Crystal record: GaBr2I (P-1)

The starting structure is a calculated one from the Open Quantum Materials Database.

How was it computed?
We optimised the atoms and lattice with plane-wave HSE06+D3 in VASP, keeping the symmetry. For comparison we relaxed it with r2SCAN+D3(BJ) (our DFT code) and the machine-learned potential PET-MAD-S 1.6+D3(BJ).

Computing times, on virtual CPUs of a shared AMD EPYC server
Method | k-points | One run
HSE06+D3 (VASP) | 2×2×2 | not given
r2SCAN+D3(BJ) (our DFT code) | 4×4×4 | 79 s on 1 CPU
r2SCAN+rVV10 (our DFT code) | 4×4×4 | 42 s on 1 CPU
DD-r2SCANH (our DFT code) | 2×2×2 | 71 s on 1 CPU
PET-MAD-S 1.6+D3(BJ) | n/a | under 1 s on 1 CPU
One run is the wall time to compute the 8-atom cell from scratch, at fixed geometry with those k-points, plus any analysis of its bands, orbitals and charges, which differs between methods. One run of DD-r2SCANH (our DFT code) leaves out the run for its permittivity. Semilocal runs correct the energies, forces and stresses of HSE06+D3 (VASP) for a coarse k-mesh, and a single run's time leaves them out.

Spin-orbit coupling is left out of the properties listed below, though the crystal holds I. The formation energy's elemental references include the Br2 molecule and the I2 molecule. HSE06+D3 (VASP): In tests on layered crystals, this functional mostly had a layer's own lattice within 1%, but put the layers 2 to 3% too far apart. The HSE06+D3 k-mesh is coarse, which can put its gap about 0.1 eV off.

Where are the atoms?
The crystal is triclinic (P-1). Its primitive cell in extended XYZ format, in Å:
8
Lattice="7.0714 0.0684 -0.1039 3.5442 6.4775 0.0091 3.3971 1.7572 6.7618" pbc="T T T"
Ga 2.734 2.864 2.343
Ga 11.279 5.439 4.324
Br 6.409 5.248 5.022
Br 7.604 3.055 1.645
Br 3.912 1.048 1.637
Br 10.101 7.255 5.03
I 3.993 5.123 1.779
I 10.02 3.18 4.888

What is known of its stability?
At 0 K, HSE06+D3 finds no imaginary vibration at the zone centre.

What does the calculation predict?
Band gap (eV): HSE06+D3 gives 4.02, r2SCAN+D3(BJ) gives 3.08
Formation energy (eV/atom): r2SCAN+D3(BJ) gives −1.030, PET-MAD-S 1.6+D3(BJ) gives −1.037
Volume per atom (Å³): HSE06+D3 gives 38.70, r2SCAN+D3(BJ) gives 35.52, PET-MAD-S 1.6+D3(BJ) gives 35.03
Bulk modulus (GPa): PET-MAD-S 1.6+D3(BJ) gives 9

In HSE06+D3 the gap is indirect; the valence edge is mainly Br p and I p. The hybrid DD-r2SCANH in our DFT code disagrees on the band gap, giving 5.40 eV. BEEF-vdW in the program VASP disagrees on the volume per atom, giving 42.09 Å³.